Crystal record: YNi4B (P6/mmm)

The starting structure is Materials Project mp-7559.

Method
VASP relaxed the atoms and the lattice in PBE, with PBE PAW potentials (B, Ni_pv, Y_sv), a 520 eV cutoff, Gaussian smearing of 0.1 eV and 6×6×4 k-points along the computed cell's own vectors. The spins are collinear and spin–orbit coupling is left out, so no moment has an orbital part. An atom's moment is the part within a sphere round it, so the atoms' moments needn't add up to the cell's.

Computing times, on virtual CPUs of a shared server
Method | k-points | Work | Runs | Total CPU time
PBE (VASP) | 6×6×4 | 1 cell of 12 atoms, relaxed | 6 | 11 h
A total includes any relaxation, mostly from another method's geometry, and further runs for band edges, spin states, other properties or references, whose cells and meshes can differ.

The PBE formation energy is against the pure elements, each relaxed by the same method, and has no fitted corrections. In a test on known compounds, such values lay typically 0.05 eV per atom from measured enthalpies, and over 0.18 in one case of ten. It doesn't show whether the crystal is stable against other compounds.

Results
Net spin moment of the 12-atom cell: PBE gives 0.00 μB
Formation energy: PBE gives −0.492 eV/atom
Volume: PBE gives 12.38 Å³ per atom

In PBE the state given has no atom with a moment of 0.1 μB or more, and no gap or one of under 0.1 eV. Its spins started with sizes of 1.5 μB on Ni. The crystal was first relaxed from a start with parallel spins, and two other patterns of signs were then tried at that geometry. Both ended with much the same moments as the first. An order that wasn't tried may lie lower. The relaxation kept the symmetry of the atoms and their starting spins. Any distortions of under 0.02 Å were then averaged out.

Structure
The crystal is hexagonal (P6/mmm). Its 12-atom cell in JSON:
{"lattice_angstrom": [[4.9699, 0.0, 0.0], [-2.485, 4.3041, 0.0], [0.0, 0.0, 6.9438]], "species": ["B", "B", "Ni", "Ni", "Ni", "Ni", "Ni", "Ni", "Ni", "Ni", "Y", "Y"], "fractional": [[0.6667, 0.3333, 0.5], [0.3333, 0.6667, 0.5], [0.3333, 0.6667, 0.0], [0.6667, 0.3333, 0.0], [0.5, 0.0, 0.2922], [0.5, 0.5, 0.2922], [0.0, 0.5, 0.2922], [0.5, 0.0, 0.7078], [0.5, 0.5, 0.7078], [0.0, 0.5, 0.7078], [0.0, 0.0, 0.5], [0.0, 0.0, 0.0]]}

Spin moments in μB, in the same order of atoms:
PBE: 0.00 0.00 0.00 0.00 0.00 0.00 0.00 0.00 0.00 0.00 0.00 0.00

Experiment
The measured lattice constant c is 6.942 Å (quoted by Yajima et al., 1973), while PBE gives 6.944 Å.